Relaxed structures: Ag

In pure Ag, every Ag atom was replaced by Ti, Pd or Au. Each began in the structure of Ag, and the atoms and the lattice relaxed within its symmetry.

Pd (P63/mmc), relaxed in RPBE (VASP):
{"group": "P6_3/mmc", "cell": {"a": 2.794, "c": 4.68}, "sites": [["Pd", "2c", "1/3", "2/3", 0.25]]}

Pd (P63/mmc), relaxed in PBE (CP2K):
{"group": "P6_3/mmc", "cell": {"a": 2.781, "c": 4.646}, "sites": [["Pd", "2c", "1/3", "2/3", 0.25]]}

Au (P63/mmc), relaxed in RPBE (VASP):
{"group": "P6_3/mmc", "cell": {"a": 2.935, "c": 4.956}, "sites": [["Au", "2c", "1/3", "2/3", 0.25]]}
